Relaxed structures: Au5Ag6Zn

Films of Au5Ag6Zn with (001) faces were cut to different thicknesses. Each has the bulk's composition, and bare surfaces. Indices refer to the conventional cell of the ordered crystal (Immm). On the tetragonal axes of the simpler crystal in which Zn and Au aren't told apart, (001) is of the type {110}. The in-plane lattice was held at the bulk's, and all atoms relaxed.

Au5Ag6Zn (Immm), relaxed in PBEsol:
{"group": "Immm", "cell": {"a": 3.992, "b": 8.272, "c": 12.036}, "sites": [["Ag", "4g", 0, 0.2494, 0], ["Ag", "8l", 0, 0.2496, 0.3337], ["Au", "2b", 0, 0.5, 0.5], ["Au", "4i", 0, 0, 0.1689], ["Au", "4j", 0, 0.5, 0.1584], ["Zn", "2c", 0, 0, 0.5]]}

The (001) surface of Au5Ag6Zn (Immm), 6.0 Å film, relaxed in r2SCAN:
12
Lattice="4.0328 0 0 0 8.3942 0 0 0 17.0671" pbc="T T F"
Ag 0 2.062 6.503
Ag 0 6.332 6.503
Au 2.016 4.197 6.553
Au 2.016 0 6.74
Zn 0 0 8.534
Ag 2.016 2.146 8.534
Au 0 4.197 8.534
Ag 2.016 6.249 8.534
Au 2.016 0 10.327
Au 2.016 4.197 10.514
Ag 0 2.062 10.565
Ag 0 6.332 10.565

The (001) surface of Au5Ag6Zn (Immm), 6.0 Å film, relaxed in PBEsol:
12
Lattice="3.9923 0 0 0 8.2721 0 0 0 17.0671" pbc="T T F"
Ag 0 2.034 6.522
Ag 0 6.238 6.522
Au 1.996 4.136 6.573
Au 1.996 0 6.729
Zn 0 0 8.534
Ag 1.996 2.104 8.534
Au 0 4.136 8.534
Ag 1.996 6.168 8.534
Au 1.996 0 10.338
Ag 0 2.034 10.545
Au 1.996 4.136 10.494
Ag 0 6.238 10.545

The (001) surface of Au5Ag6Zn (Immm), 12.0 Å film, relaxed in r2SCAN:
24
Lattice="4.0328 0 0 0 8.3942 0 0 0 23.0855" pbc="T T F"
Ag 0 2.081 6.461
Au 2.016 4.197 6.504
Ag 0 6.313 6.461
Au 2.016 0 6.712
Zn 0 0 8.499
Ag 2.016 2.143 8.499
Au 0 4.197 8.497
Ag 2.016 6.251 8.499
Au 2.016 0 10.389
Ag 0 2.097 10.515
Ag 0 6.297 10.515
Au 2.016 4.197 10.593
Au 0 0 12.493
Ag 2.016 2.1 12.57
Ag 2.016 6.294 12.57
Au 0 4.197 12.696
Au 2.016 0 14.588
Ag 0 2.054 14.587
Zn 2.016 4.197 14.586
Ag 0 6.341 14.587
Au 0 4.197 16.374
Au 0 0 16.581
Ag 2.016 2.116 16.624
Ag 2.016 6.278 16.624

The (001) surface of Au5Ag6Zn (Immm), 12.0 Å film, relaxed in PBEsol:
24
Lattice="3.9923 0 0 0 8.2721 0 0 0 23.0855" pbc="T T F"
Ag 0 2.051 6.509
Ag 0 6.221 6.509
Au 1.996 4.136 6.552
Au 1.996 0 6.723
Zn 0 0 8.521
Ag 1.996 2.098 8.526
Au 0 4.136 8.516
Ag 1.996 6.174 8.526
Au 1.996 0 10.426
Ag 0 2.065 10.524
Ag 0 6.207 10.524
Au 1.996 4.136 10.584
Au 0 0 12.502
Ag 1.996 2.071 12.562
Ag 1.996 6.201 12.562
Au 0 4.136 12.66
Au 1.996 0 14.569
Ag 0 2.038 14.559
Zn 1.996 4.136 14.564
Ag 0 6.234 14.559
Au 0 4.136 16.362
Au 0 0 16.533
Ag 1.996 2.085 16.577
Ag 1.996 6.187 16.577

The (001) surface of Au5Ag6Zn (Immm), 18.1 Å film, relaxed in r2SCAN:
36
Lattice="4.0328 0 0 0 8.3942 0 0 0 29.1039" pbc="T T F"
Ag 0 2.071 6.422
Ag 0 6.323 6.422
Au 2.016 4.197 6.477
Au 2.016 0 6.659
Zn 0 0 8.46
Ag 2.016 2.138 8.46
Au 0 4.197 8.468
Ag 2.016 6.256 8.46
Au 2.016 0 10.354
Ag 0 2.089 10.474
Ag 0 6.305 10.474
Au 2.016 4.197 10.552
Au 0 0 12.473
Ag 2.016 2.098 12.526
Ag 2.016 6.296 12.526
Au 0 4.197 12.653
Au 2.016 0 14.552
Ag 0 2.073 14.552
Zn 2.016 4.197 14.552
Ag 0 6.321 14.552
Au 0 4.197 16.451
Au 0 0 16.631
Ag 2.016 2.098 16.577
Ag 2.016 6.296 16.577
Ag 0 2.089 18.63
Au 2.016 4.197 18.552
Ag 0 6.305 18.63
Au 2.016 0 18.75
Zn 0 0 20.644
Ag 2.016 2.138 20.644
Au 0 4.197 20.635
Ag 2.016 6.256 20.644
Au 2.016 0 22.445
Au 2.016 4.197 22.627
Ag 0 2.071 22.682
Ag 0 6.323 22.682

The (001) surface of Au5Ag6Zn (Immm), 18.1 Å film, relaxed in PBEsol:
36
Lattice="3.9923 0 0 0 8.2721 0 0 0 29.1039" pbc="T T F"
Ag 0 2.044 6.498
Ag 0 6.228 6.498
Au 1.996 4.136 6.554
Au 1.996 0 6.702
Zn 0 0 8.518
Ag 1.996 2.093 8.516
Au 0 4.136 8.518
Ag 1.996 6.179 8.516
Au 1.996 0 10.421
Ag 0 2.058 10.512
Ag 0 6.214 10.512
Au 1.996 4.136 10.572
Au 0 0 12.505
Ag 1.996 2.071 12.544
Ag 1.996 6.201 12.544
Au 0 4.136 12.645
Au 1.996 0 14.552
Ag 0 2.056 14.552
Zn 1.996 4.136 14.552
Ag 0 6.216 14.552
Au 0 4.136 16.459
Au 0 0 16.599
Ag 1.996 2.071 16.559
Ag 1.996 6.201 16.559
Au 1.996 4.136 18.532
Ag 0 2.058 18.592
Ag 0 6.214 18.592
Au 1.996 0 18.683
Zn 0 0 20.586
Ag 1.996 2.093 20.588
Au 0 4.136 20.585
Ag 1.996 6.179 20.588
Au 1.996 0 22.402
Ag 0 2.044 22.605
Au 1.996 4.136 22.55
Ag 0 6.228 22.605
